Relaxed structures: BaSrCaF6

In BaSrCaF6, every Ca atom was replaced by Zn or Cd. Each began in the structure of BaSrCaF6, and the atoms and the lattice relaxed within its symmetry.

BaSrCaF6 (Imm2), relaxed in LDA (SIESTA):
{"group": "Imm2", "cell": {"a": 4.032, "b": 5.744, "c": 11.98}, "sites": [["Ba", "2a", 0, 0, 0.3348], ["Ca", "2a", 0, 0, 0.0019], ["F", "4d", 0, 0.2256, 0.8395], ["F", "4d", 0, 0.252, 0.1547], ["F", "4d", 0, 0.273, 0.5058], ["Sr", "2a", 0, 0, 0.6632]]}

BaSrZnF6 (Imm2), unstable to distortion according to a learned potential, relaxed in PBEsol (our DFT code):
{"group": "Imm2", "cell": {"a": 4.141, "b": 5.674, "c": 11.532}, "sites": [["Ba", "2a", 0, 0, 0.3366], ["F", "4d", 0, 0.2216, 0.8518], ["F", "4d", 0, 0.2431, 0.1428], ["F", "4d", 0, 0.2812, 0.5059], ["Sr", "2a", 0, 0, 0.6609], ["Zn", "2a", 0, 0, 0.0016]]}

BaSrZnF6 (Imm2), unstable to distortion according to a learned potential, relaxed in LDA (SIESTA):
{"group": "Imm2", "cell": {"a": 4.025, "b": 5.615, "c": 11.421}, "sites": [["Ba", "2a", 0, 0, 0.3362], ["F", "4d", 0, 0.2194, 0.851], ["F", "4d", 0, 0.2441, 0.1435], ["F", "4d", 0, 0.2858, 0.5059], ["Sr", "2a", 0, 0, 0.6613], ["Zn", "2a", 0, 0, 0.0017]]}

BaSrCdF6 (Imm2), relaxed in PBEsol (our DFT code):
{"group": "Imm2", "cell": {"a": 4.096, "b": 5.799, "c": 12.09}, "sites": [["Ba", "2a", 0, 0, 0.3353], ["Cd", "2a", 0, 0, 0.0019], ["F", "4d", 0, 0.2266, 0.8402], ["F", "4d", 0, 0.2513, 0.1541], ["F", "4d", 0, 0.2723, 0.5057], ["Sr", "2a", 0, 0, 0.6627]]}

BaSrCdF6 (Imm2), relaxed in LDA (SIESTA):
{"group": "Imm2", "cell": {"a": 4.029, "b": 5.729, "c": 11.922}, "sites": [["Ba", "2a", 0, 0, 0.3351], ["Cd", "2a", 0, 0, 0.0019], ["F", "4d", 0, 0.2249, 0.84], ["F", "4d", 0, 0.2521, 0.154], ["F", "4d", 0, 0.2745, 0.506], ["Sr", "2a", 0, 0, 0.6629]]}
